Relaxed structures from a DFT study of Sr on Y's site in Y2O3 (Ia-3)

They can include metastable forms and reference structures, such as a clean host or a free molecule. Learned potentials proposed many of the starting structures, and made any amorphous part.

A periodic cell (O48SrY31, charge -1), relaxed in HSE06:
80
Lattice="0 0 -10.6087 0 10.6087 0 10.6087 0 0" pbc="T T T"
Sr 0.003 0 -10.6
Y 5.306 0.001 -10.602
Y 0 5.303 -10.602
Y 5.307 5.304 -10.604
Y 7.957 7.609 -10.577
Y 2.665 8.277 -10.584
O 3.793 1.374 -9.557
O 6.78 3.927 -9.56
O 1.496 6.647 -9.559
O 9.012 9.157 -9.424
O 9.432 1.599 -9.152
O 1.048 3.792 -9.228
O 6.344 6.779 -9.213
O 4.305 9.115 -9.218
O 6.652 1.043 -9.109
O 3.929 4.26 -9.114
O 9.226 6.306 -9.108
O 1.453 9.43 -9.003
Y 5.294 2.643 -8.302
Y 10.594 7.946 -8.272
Y 2.306 5.291 -7.958
Y 7.607 5.289 -7.951
Y 8.28 0.016 -7.94
Y 3.002 10.583 -7.949
Y 10.585 2.654 -7.603
Y 5.321 7.957 -7.599
O 1.377 1.047 -6.811
O 9.222 4.267 -6.773
O 3.931 6.342 -6.796
O 6.683 9.564 -6.77
O 4.264 1.489 -6.677
O 6.344 3.805 -6.674
O 1.046 6.777 -6.675
O 9.567 9.115 -6.641
O 9.117 1.384 -6.3
O 1.491 3.927 -6.342
O 6.806 6.678 -6.337
O 3.831 9.218 -6.336
Y 0.003 0.001 -5.298
Y 5.306 0 -5.299
Y 2.647 2.303 -5.313
Y 7.959 3.004 -5.284
Y 0.002 5.305 -5.297
Y 5.307 5.304 -5.299
Y 2.653 7.605 -5.312
Y 7.967 8.306 -5.284
O 6.782 1.389 -4.261
O 3.809 3.929 -4.261
O 9.122 6.683 -4.254
O 1.495 9.225 -4.295
O 1.046 1.496 -3.955
O 9.566 3.832 -3.922
O 4.269 6.803 -3.923
O 6.349 9.12 -3.919
O 3.93 1.045 -3.826
O 6.682 4.267 -3.8
O 1.391 6.344 -3.82
O 9.235 9.564 -3.787
Y 5.292 2.651 -2.998
Y 0.026 7.956 -2.993
Y 2.332 10.592 -2.655
Y 7.611 0.025 -2.648
Y 3.005 5.317 -2.646
Y 8.309 5.317 -2.638
Y 0.019 2.663 -2.325
Y 5.32 7.963 -2.296
O 9.161 1.177 -1.594
O 1.386 4.303 -1.487
O 6.685 6.348 -1.483
O 3.963 9.565 -1.488
O 6.308 1.494 -1.379
O 4.268 3.829 -1.384
O 9.565 6.817 -1.368
O 1.179 9.012 -1.441
O 1.6 1.451 -1.171
O 9.116 3.96 -1.038
O 3.833 6.681 -1.039
O 6.819 9.235 -1.04
Y 7.948 2.33 -0.011
Y 2.656 3 -0.019

A periodic cell (O48SrY31, net moment 1 μB), relaxed in HSE06:
80
Lattice="0 0 -10.6087 0 10.6087 0 10.6087 0 0" pbc="T T T"
Sr 0.009 0.046 -10.56
Y 5.295 0.026 -10.589
Y 0.001 5.306 -10.598
Y 5.324 5.289 -10.604
Y 7.947 7.627 -10.575
Y 2.753 8.204 -10.451
O 3.783 1.375 -9.553
O 6.785 3.922 -9.555
O 1.496 6.634 -9.539
O 9.023 9.171 -9.44
O 9.43 1.597 -9.155
O 1.044 3.794 -9.232
O 6.34 6.783 -9.213
O 4.332 9.125 -9.197
O 6.639 1.037 -9.122
O 3.93 4.261 -9.117
O 9.221 6.32 -9.119
O 1.469 9.417 -9.014
Y 5.294 2.653 -8.299
Y 10.589 7.946 -8.267
Y 7.609 5.293 -7.954
Y 8.279 0.015 -7.946
Y 2.31 5.283 -7.948
Y 3.001 10.593 -7.933
Y 10.581 2.656 -7.608
Y 5.332 7.954 -7.581
O 1.373 1.043 -6.812
O 9.221 4.264 -6.781
O 3.929 6.35 -6.79
O 6.686 9.569 -6.765
O 4.262 1.494 -6.677
O 6.342 3.811 -6.673
O 1.046 6.78 -6.671
O 9.568 9.121 -6.64
O 1.487 3.924 -6.352
O 9.116 1.382 -6.304
O 6.807 6.684 -6.332
O 3.828 9.227 -6.323
Y 5.319 0.007 -5.306
Y 10.598 0.014 -5.306
Y 2.651 2.328 -5.334
Y 7.958 3.005 -5.29
Y 0.002 5.29 -5.316
Y 5.307 5.306 -5.3
Y 2.659 7.605 -5.312
Y 7.953 8.316 -5.291
O 6.783 1.393 -4.255
O 3.812 3.932 -4.262
O 9.124 6.683 -4.266
O 1.494 9.234 -4.228
O 1.048 1.518 -3.973
O 9.562 3.838 -3.925
O 4.261 6.797 -3.919
O 6.337 9.123 -3.914
O 3.938 1.062 -3.827
O 6.688 4.277 -3.8
O 1.387 6.335 -3.839
O 9.233 9.56 -3.788
Y 10.597 7.909 -3.081
Y 5.306 2.672 -2.998
Y 2.353 0.097 -2.724
Y 7.601 0.024 -2.643
Y 3.001 5.312 -2.644
Y 8.304 5.318 -2.646
Y 0.004 2.676 -2.326
Y 5.311 7.941 -2.302
O 9.164 1.17 -1.586
O 1.379 4.303 -1.486
O 6.697 6.358 -1.488
O 3.827 9.524 -1.478
O 6.298 1.49 -1.378
O 4.267 3.828 -1.385
O 9.602 6.88 -1.369
O 1.261 8.918 -1.411
O 1.596 1.448 -1.184
O 9.111 3.978 -1.042
O 3.852 6.666 -1.024
O 6.754 9.239 -1.04
Y 7.946 2.331 -0.014
Y 2.655 3.007 -0.019

A periodic cell (O48SrY31, charge +1), relaxed in DD-RSH-CAM:
80
Lattice="0 0 -10.6087 0 10.6087 0 10.6087 0 0" pbc="T T T"
Y 5.298 0.027 -10.604
Y 2.708 3.042 -10.604
Y 0.015 5.269 -10.587
Y 5.35 5.296 -10.6
Y 7.975 7.638 -10.572
Y 7.872 2.385 -10.497
Y 2.881 8.17 -10.375
Sr 0.185 0.207 -10.303
O 1.505 6.613 -9.566
O 3.802 1.372 -9.541
O 6.785 3.921 -9.521
O 9.072 9.2 -9.45
O 1.056 3.78 -9.214
O 6.363 6.779 -9.207
O 4.388 9.113 -9.182
O 6.615 1.045 -9.117
O 9.373 1.658 -9.121
O 3.953 4.271 -9.094
O 9.227 6.308 -9.136
O 1.551 9.355 -9.049
Y 5.275 2.65 -8.257
Y 10.599 7.926 -8.291
Y 8.27 0.001 -7.937
Y 2.308 5.276 -7.926
Y 7.616 5.298 -7.927
Y 3.038 10.587 -7.907
Y 10.582 2.684 -7.562
Y 5.336 7.923 -7.553
O 1.376 1.029 -6.848
O 3.918 6.34 -6.763
O 6.681 9.551 -6.766
O 4.265 1.469 -6.665
O 6.355 3.802 -6.661
O 9.223 4.275 -6.745
O 1.049 6.772 -6.671
O 9.578 9.12 -6.699
O 9.131 1.38 -6.305
O 1.489 3.923 -6.329
O 6.784 6.652 -6.344
O 3.828 9.211 -6.316
Y 7.94 8.291 -5.357
Y 2.673 2.322 -5.33
Y 7.968 2.995 -5.283
Y 0.015 5.306 -5.285
Y 5.308 5.286 -5.286
Y 2.64 7.597 -5.275
Y 5.304 10.596 -5.29
Y 10.593 10.605 -5.323
O 6.791 1.36 -4.245
O 3.836 3.907 -4.24
O 9.112 6.684 -4.243
O 1.464 9.202 -4.188
O 1.09 1.528 -4.003
O 9.113 9.516 -3.985
O 9.59 3.825 -3.909
O 4.256 6.772 -3.898
O 6.311 9.101 -3.908
O 3.94 1.044 -3.803
O 6.71 4.246 -3.797
O 1.37 6.368 -3.792
Y 10.464 7.983 -3.09
Y 5.336 2.649 -2.993
Y 2.301 0.102 -2.707
Y 3.019 5.304 -2.65
Y 7.581 10.514 -2.721
Y 8.326 5.275 -2.635
Y 0.142 2.698 -2.36
Y 5.288 7.925 -2.282
O 9.67 0.578 -1.862
O 10.602 10.064 -1.912
O 1.408 4.307 -1.483
O 6.721 6.346 -1.477
O 6.486 1.457 -1.389
O 4.321 3.816 -1.374
O 9.617 6.813 -1.372
O 3.701 9.475 -1.398
O 1.681 1.53 -1.175
O 9.163 3.783 -1.081
O 6.725 9.217 -1.06
O 3.872 6.642 -1.01

A periodic cell (O48SrY31, charge -1), relaxed in DD-RSH-CAM:
80
Lattice="0 0 -10.6087 0 10.6087 0 10.6087 0 0" pbc="T T T"
Sr 0.003 0.001 -10.604
Y 0.004 5.305 -10.603
Y 5.306 5.304 -10.602
Y 7.957 7.606 -10.575
Y 2.659 8.285 -10.589
Y 5.306 10.607 -10.604
O 3.804 1.378 -9.554
O 6.771 3.924 -9.556
O 1.489 6.65 -9.557
O 9.014 9.149 -9.419
O 1.051 3.801 -9.224
O 6.346 6.771 -9.209
O 4.302 9.123 -9.215
O 6.65 1.046 -9.118
O 9.428 1.597 -9.142
O 3.923 4.259 -9.121
O 9.224 6.308 -9.118
O 1.462 9.426 -9.006
Y 5.293 2.645 -8.305
Y 10.597 7.95 -8.279
Y 2.298 5.292 -7.958
Y 7.603 5.291 -7.952
Y 8.286 0.015 -7.944
Y 3.005 10.582 -7.949
Y 10.584 2.654 -7.599
Y 5.319 7.958 -7.595
O 1.38 1.049 -6.801
O 9.217 4.264 -6.766
O 3.927 6.344 -6.787
O 6.686 9.563 -6.763
O 4.261 1.48 -6.68
O 6.347 3.816 -6.677
O 1.048 6.769 -6.677
O 9.565 9.123 -6.644
O 9.125 1.387 -6.302
O 1.484 3.921 -6.343
O 6.795 6.684 -6.339
O 3.839 9.216 -6.338
Y 0.001 0 -5.298
Y 5.307 0 -5.297
Y 2.646 2.296 -5.31
Y 7.961 3.008 -5.284
Y 0.001 5.304 -5.3
Y 5.306 5.304 -5.298
Y 2.654 7.602 -5.312
Y 7.967 8.312 -5.286
O 6.774 1.394 -4.258
O 3.817 3.925 -4.257
O 9.131 6.687 -4.252
O 1.487 9.221 -4.295
O 1.047 1.485 -3.953
O 9.565 3.84 -3.918
O 4.266 6.794 -3.919
O 6.353 9.127 -3.916
O 3.927 1.046 -3.834
O 6.686 4.264 -3.809
O 1.396 6.343 -3.833
O 9.233 9.558 -3.794
Y 5.292 2.65 -3.002
Y 0.03 7.953 -2.997
Y 2.326 10.594 -2.652
Y 7.607 0.026 -2.648
Y 3.01 5.319 -2.643
Y 8.314 5.317 -2.638
Y 0.016 2.657 -2.318
Y 5.319 7.966 -2.291
O 9.15 1.183 -1.591
O 1.39 4.3 -1.48
O 6.689 6.35 -1.474
O 1.185 9.013 -1.454
O 3.961 9.564 -1.48
O 6.31 1.486 -1.381
O 4.267 3.837 -1.387
O 9.561 6.808 -1.372
O 1.6 1.46 -1.178
O 9.126 3.96 -1.039
O 3.843 6.685 -1.038
O 6.811 9.23 -1.043
Y 7.953 2.324 -0.008
Y 2.655 3.004 -0.02

A periodic cell (O48SrY31, net moment 1 μB), relaxed in DD-RSH-CAM:
80
Lattice="0 0 -10.6087 0 10.6087 0 10.6087 0 0" pbc="T T T"
Y 5.3 0.024 -10.602
Y 0.001 5.306 -10.604
Y 5.325 5.296 -10.604
Y 7.946 7.621 -10.577
Sr 0.016 0.07 -10.547
Y 2.771 8.224 -10.462
O 6.778 3.921 -9.555
O 3.793 1.379 -9.549
O 1.495 6.644 -9.544
O 9.035 9.17 -9.439
O 1.049 3.799 -9.231
O 6.343 6.779 -9.207
O 4.332 9.13 -9.191
O 6.646 1.044 -9.126
O 9.429 1.595 -9.149
O 3.927 4.261 -9.123
O 9.222 6.324 -9.127
O 1.477 9.415 -9.026
Y 5.295 2.653 -8.304
Y 10.595 7.948 -8.271
Y 2.304 5.288 -7.954
Y 7.606 5.295 -7.957
Y 8.283 0.016 -7.944
Y 3.006 10.593 -7.931
Y 10.579 2.658 -7.604
Y 5.327 7.952 -7.575
O 1.376 1.045 -6.807
O 9.219 4.26 -6.776
O 3.923 6.352 -6.779
O 6.687 9.568 -6.761
O 4.258 1.489 -6.679
O 6.345 3.821 -6.678
O 1.047 6.774 -6.673
O 9.566 9.127 -6.645
O 1.482 3.92 -6.357
O 9.126 1.385 -6.302
O 6.796 6.691 -6.339
O 3.831 9.226 -6.32
Y 5.317 0.009 -5.303
Y 10.604 0.008 -5.302
Y 2.648 2.322 -5.33
Y 7.956 3.009 -5.293
Y 0.002 5.286 -5.319
Y 5.309 5.309 -5.297
Y 2.655 7.602 -5.306
Y 7.947 8.323 -5.297
O 6.776 1.399 -4.255
O 3.821 3.929 -4.264
O 9.12 6.681 -4.272
O 1.487 9.223 -4.195
O 1.058 1.504 -3.964
O 9.559 3.838 -3.924
O 4.254 6.794 -3.911
O 6.338 9.133 -3.914
O 3.931 1.065 -3.83
O 6.691 4.27 -3.806
O 1.384 6.332 -3.845
O 9.221 9.552 -3.803
Y 10.569 7.89 -3.1
Y 5.305 2.672 -3.002
Y 2.37 0.089 -2.71
Y 7.598 0.029 -2.646
Y 3.008 5.308 -2.646
Y 8.303 5.312 -2.644
Y 0.011 2.679 -2.323
Y 5.308 7.958 -2.292
O 9.165 1.176 -1.582
O 1.388 4.301 -1.478
O 6.698 6.359 -1.484
O 3.846 9.526 -1.461
O 6.306 1.491 -1.384
O 4.269 3.836 -1.389
O 9.586 6.861 -1.382
O 1.189 8.883 -1.394
O 1.6 1.45 -1.188
O 9.117 3.97 -1.048
O 3.856 6.67 -1.026
O 6.768 9.24 -1.043
Y 7.946 2.329 -0.011
Y 2.661 3.014 -0.02
